Relaxed structures: LaY2LuO6

In LaY2LuO6, one Y atom in 6 (4-fold site) was replaced by Sr, Zr or Hf. All runs used one cell of 30 atoms, in which the atoms and the lattice relaxed.

Sr substituting for Y (4-fold site) in LaY2LuO6 (P3m1), 1 in 6, spin-polarized, relaxed in PBE (VASP):
{"group": "P31m", "cell": {"a": 6.502, "c": 11.871}, "sites": [["La", "3c", 0, 0.3355, 0.877], ["Lu", "3c", 0, 0.3406, 0.376], ["O", "1a", 0, 0, 0.3512], ["O", "1a", 0, 0, 0.8098], ["O", "2b", "1/3", "2/3", 0.3363], ["O", "2b", "1/3", "2/3", 0.8062], ["O", "3c", 0, 0.3296, 0.6586], ["O", "3c", 0, 0.3521, 0.1926], ["O", "3c", 0, 0.6491, 0.0022], ["O", "3c", 0, 0.6508, 0.4951], ["Sr", "1a", 0, 0, 0.1313], ["Y", "1a", 0, 0, 0.6134], ["Y", "2b", "1/3", "2/3", 0.1386], ["Y", "2b", "1/3", "2/3", 0.6141]]}

Zr substituting for Y (4-fold site) in LaY2LuO6 (P3m1), 1 in 6, spin-polarized, relaxed in PBE (VASP):
{"group": "P31m", "cell": {"a": 6.41, "c": 11.844}, "sites": [["La", "3c", 0, 0.3328, 0.8821], ["Lu", "3c", 0, 0.3286, 0.375], ["O", "1a", 0, 0, 0.3177], ["O", "1a", 0, 0, 0.8116], ["O", "2b", "1/3", "2/3", 0.3291], ["O", "2b", "1/3", "2/3", 0.8116], ["O", "3c", 0, 0.3261, 0.1848], ["O", "3c", 0, 0.3359, 0.6615], ["O", "3c", 0, 0.6803, 0.4867], ["O", "3c", 0, 0.6903, 0.0195], ["Y", "1a", 0, 0, 0.6151], ["Y", "2b", "1/3", "2/3", 0.1391], ["Y", "2b", "1/3", "2/3", 0.6162], ["Zr", "1a", 0, 0, 0.1354]]}

Hf substituting for Y (4-fold site) in LaY2LuO6 (P3m1), 1 in 6, spin-polarized, relaxed in PBE (VASP):
{"group": "P31m", "cell": {"a": 6.39, "c": 11.909}, "sites": [["Hf", "1a", 0, 0, 0.8641], ["La", "3c", 0, 0.6665, 0.1175], ["Lu", "3c", 0, 0.6719, 0.6246], ["O", "1a", 0, 0, 0.1886], ["O", "1a", 0, 0, 0.6854], ["O", "2b", "1/3", "2/3", 0.1911], ["O", "2b", "1/3", "2/3", 0.6719], ["O", "3c", 0, 0.2955, 0.9749], ["O", "3c", 0, 0.318, 0.515], ["O", "3c", 0, 0.6644, 0.3402], ["O", "3c", 0, 0.6772, 0.8145], ["Y", "1a", 0, 0, 0.385], ["Y", "2b", "1/3", "2/3", 0.384], ["Y", "2b", "1/3", "2/3", 0.8613]]}
